Crystal record: Ge3Pb2C3 (P3m1)

Ge3Pb2C3 was derived from Ge3Si2C3 (P3m1; itself made from Ge by substitution) by replacing Si by Pb.

The geometry is from PBE (GPAW, 550 eV cutoff) under symmetry constraints. Values from the machine-learned potential PET-OMat-S follow a separate relaxation.

Computing times, on virtual CPUs of a shared server
Method | k-points | One run
PBE (GPAW) | 13×13×4 | 2.5 min on 4 CPUs
r2SCAN (VASP) | 13×13×4 | not given
PET-OMat-S | n/a | under 1 s on 1 CPU
One run is the wall time to compute the 8-atom cell from scratch, at fixed geometry with those k-points, plus any analysis of its bands, orbitals and charges, which differs between methods.

An atom moved by 1.2 Å as the cell relaxed, so its bonds may not be those that it was built with. The cell's proportions changed by 35% as it relaxed. The density of states is a broadened average over interpolated bands, and can be 20% or more from the value at the Fermi level itself. The formation energy's elemental references include diamond-cubic C.

Property | Method and value
Formation energy (eV/atom) | PBE gives 0.462, PET-OMat-S gives 0.455
Volume per atom (Å³) | PBE gives 17.58, PET-OMat-S gives 17.60
Bulk modulus (GPa) | PET-OMat-S gives 78
Density of states at E_F (states/eV per atom) | PBE gives 0.20

It has no band gap in PBE, and the states at the Fermi level are mainly Pb p and C p.

At 0 K, PET-OMat-S finds no imaginary vibration in a supercell of 32 atoms. In PBE it is unstable against its elements.

Trigonal, P3m1 (No. 156), with a = 3.298 Å, c = 14.934 Å
C 1a (0, 0, 0.1629), 1b (1/3, 2/3, 0.5948), 1c (2/3, 1/3, 0.3416)
Pb 1a (0, 0, 0.0039), 1b (1/3, 2/3, 0.7545)
Ge 1a (0, 0, 0.5537), 1a (0, 0, 0.3846), 1c (2/3, 1/3, 0.2040)